Relaxed structures: Hf2ZrTiN4

In Hf2ZrTiN4, one N atom in 16 (next to 3 Hf, 1 Ti and 2 Zr) was replaced by O or S. All runs used one cell of 32 atoms, in which the atoms and the lattice relaxed.

Hf2ZrTiN4 (P-1), relaxed in r2SCAN:
{"group": "P-1", "cell": {"a": 3.172, "b": 5.482, "c": 5.502, "alpha": 99.56, "beta": 90.02, "gamma": 106.78}, "sites": [["Hf", "2i", 0.2476, 0.4955, 0.7446], ["N", "2i", 0.1245, 0.2487, 0.3802], ["N", "2i", 0.3718, 0.7434, 0.1293], ["Ti", "1f", 0.5, 0, 0.5], ["Zr", "1a", 0, 0, 0]]}

Hf2ZrTiN4 (P-1), relaxed in PBEsol:
{"group": "P-1", "cell": {"a": 3.152, "b": 5.444, "c": 5.463, "alpha": 99.57, "beta": 90.02, "gamma": 106.8}, "sites": [["Hf", "2i", 0.2487, 0.4975, 0.7455], ["N", "2i", 0.123, 0.246, 0.3811], ["N", "2i", 0.3731, 0.7459, 0.1312], ["Ti", "1f", 0.5, 0, 0.5], ["Zr", "1a", 0, 0, 0]]}

O substituting for N (next to 3 Hf, 1 Ti and 2 Zr) in Hf2ZrTiN4 (P-1), 1 in 16, relaxed in r2SCAN:
32
Lattice="5.2524 -4.759 0.005 4.3009 1.5845 5.4264 -6.2003 -1.5843 5.4168" pbc="T T T"
Zr 5.217 -4.721 0.045
N 3.765 -3.159 0.702
Hf 2.444 -1.591 1.451
N 0.949 -3.17 2.053
N 0.965 -0.016 2.06
Ti 4.768 -3.21 2.705
Ti -0.491 -1.599 2.686
N 3.357 -4.754 3.366
N 3.375 -1.579 3.384
Hf 1.886 -3.163 4.038
Hf -3.294 -1.536 4.036
Hf 1.889 0.005 4.05
N 0.523 -4.771 4.715
N 5.766 -3.158 4.724
N 0.515 -1.585 4.725
Zr -0.941 -3.183 5.424
Zr 4.269 -1.619 5.449
Zr -0.945 -0.003 5.437
N 2.836 -3.171 6.122
N -2.431 -1.598 6.093
N 2.833 -0.004 6.119
Hf 1.46 -4.751 6.799
Hf 6.706 -3.178 6.801
Hf 1.464 -1.583 6.817
N -0.023 -3.152 7.506
N -0.003 -0.007 7.511
Ti -1.51 -1.549 8.024
Ti 3.816 -3.159 8.137
N 2.427 -4.772 8.791
N 2.399 -1.586 8.801
Hf 1.014 -3.232 9.435
O -0.406 -1.588 10.141

O substituting for N (next to 3 Hf, 1 Ti and 2 Zr) in Hf2ZrTiN4 (P-1), 1 in 16, relaxed in PBEsol:
32
Lattice="5.2159 -4.7272 0.0063 4.2727 1.5741 5.3888 -6.1571 -1.5751 5.3776" pbc="T T T"
Zr 5.184 -4.695 0.039
N 3.756 -3.144 0.71
Hf 2.414 -1.583 1.433
N 0.926 -3.15 2.044
N 0.941 -0.013 2.051
Ti 4.737 -3.178 2.693
Ti -0.482 -1.588 2.672
N 3.349 -4.725 3.338
N 3.366 -1.569 3.355
Hf 1.882 -3.144 4.013
Hf -3.267 -1.531 4.013
Hf 1.889 0.003 4.025
N 0.508 -4.739 4.676
N 5.718 -3.14 4.682
N 0.503 -1.575 4.681
Zr -0.936 -3.159 5.385
Zr 4.243 -1.606 5.41
Zr -0.937 -0.001 5.393
N 2.827 -3.149 6.09
N -2.401 -1.584 6.065
N 2.825 -0.002 6.09
Hf 1.439 -4.72 6.748
Hf 6.648 -3.157 6.751
Hf 1.442 -1.572 6.764
N -0.035 -3.134 7.456
N -0.018 -0.008 7.462
Ti -1.493 -1.545 7.967
Ti 3.799 -3.143 8.084
N 2.421 -4.737 8.722
N 2.402 -1.578 8.731
Hf 1.008 -3.204 9.378
O -0.415 -1.579 10.059

S substituting for N (next to 3 Hf, 1 Ti and 2 Zr) in Hf2ZrTiN4 (P-1), 1 in 16, relaxed in r2SCAN:
32
Lattice="5.3069 -4.8167 -0.0021 4.3362 1.6015 5.4599 -6.2727 -1.6042 5.4681" pbc="T T T"
Zr 5.224 -4.714 0.095
N 3.788 -3.161 0.728
Hf 2.489 -1.606 1.501
N 0.962 -3.212 2.097
N 0.969 -0.005 2.104
Ti 4.809 -3.246 2.731
Ti -0.503 -1.612 2.711
N 3.418 -4.752 3.365
N 3.385 -1.612 3.438
Hf -3.25 -1.471 4.045
Hf 1.883 -3.199 4.075
Hf 1.908 -0.009 4.094
N 0.515 -4.802 4.752
N 5.83 -3.227 4.758
N 0.52 -1.605 4.768
Zr -0.966 -3.212 5.463
Zr -0.956 -0.006 5.473
Zr 4.248 -1.722 5.555
N -2.462 -1.616 6.114
N 2.811 -3.248 6.181
N 2.835 -0.009 6.183
Hf 1.469 -4.829 6.827
Hf 6.767 -3.202 6.832
Hf 1.454 -1.601 6.883
N -0.004 -3.224 7.533
N 0.007 0.011 7.537
Ti -1.583 -1.538 8.023
Ti 3.858 -3.227 8.186
N 2.449 -4.873 8.827
N 2.435 -1.617 8.851
Hf 1.081 -3.348 9.472
S -0.494 -1.615 10.146

S substituting for N (next to 3 Hf, 1 Ti and 2 Zr) in Hf2ZrTiN4 (P-1), 1 in 16, relaxed in PBEsol:
32
Lattice="5.2673 -4.7826 -0.0005 4.3056 1.5904 5.4224 -6.2246 -1.5931 5.4275" pbc="T T T"
Zr 5.188 -4.689 0.088
N 3.774 -3.142 0.732
Hf 2.452 -1.596 1.484
N 0.936 -3.19 2.085
N 0.943 -0.003 2.093
Ti 4.779 -3.209 2.723
Ti -0.487 -1.6 2.697
N 3.409 -4.72 3.337
N 3.381 -1.598 3.408
Hf -3.224 -1.464 4.018
Hf 1.882 -3.176 4.051
Hf 1.907 -0.011 4.068
N 0.501 -4.771 4.712
N 5.777 -3.201 4.717
N 0.504 -1.593 4.726
Zr -0.958 -3.188 5.421
Zr -0.946 -0.002 5.428
Zr 4.218 -1.702 5.513
N -2.432 -1.602 6.077
N 2.804 -3.227 6.151
N 2.827 -0.005 6.154
Hf 1.445 -4.797 6.778
Hf 6.706 -3.178 6.785
Hf 1.434 -1.591 6.828
N -0.019 -3.199 7.485
N -0.011 0.009 7.488
Ti -1.566 -1.544 7.963
Ti 3.838 -3.205 8.138
N 2.449 -4.838 8.759
N 2.433 -1.604 8.784
Hf 1.079 -3.321 9.414
S -0.488 -1.604 10.063
